Crystal record: SnInSbTe4 (R3m)

The starting structure is that of SnSb2Te4 (R-3m), with 1/2 of the Sb replaced by In in one ordered arrangement.

The geometry is from rev-vdW-DF2 (VASP, 450 eV cutoff) under symmetry constraints.

Computing times, on virtual CPUs of a shared AMD EPYC server
Method | k-points | One run
rev-vdW-DF2 (VASP) | 7×7×7 | 1.9 min on 6 CPUs
r2SCAN+rVV10 (VASP) | 7×7×7 | 4.5 min on 4 CPUs
mBEEF (VASP) | 7×7×7 | 3.2 min on 4 CPUs
One run is the wall time to compute the 7-atom cell from scratch, at fixed geometry with those k-points, plus any analysis of its bands, orbitals and charges, which differs between methods.

Method | Formation energy (eV/atom) | Volume per atom (Å³)
rev-vdW-DF2 | −0.220 | 31.82

It has no band gap in rev-vdW-DF2.

The crystal is trigonal, R3m (No. 160, hexagonal axes), with a = 4.361 Å, c = 40.567 Å. Its sites are In 3a (0, 0, 0.5716); Sn 3a (0, 0, 0.9994); Sb 3a (0, 0, 0.4281); Te 3a (0, 0, 0.1362), 3a (0, 0, 0.8675), 3a (0, 0, 0.2857), 3a (0, 0, 0.7116). In has 6 Te at 2.94 to 3.17 Å; Sn has 6 Te at 3.12 to 3.16 Å; Sb has 6 Te at 3.03 to 3.23 Å.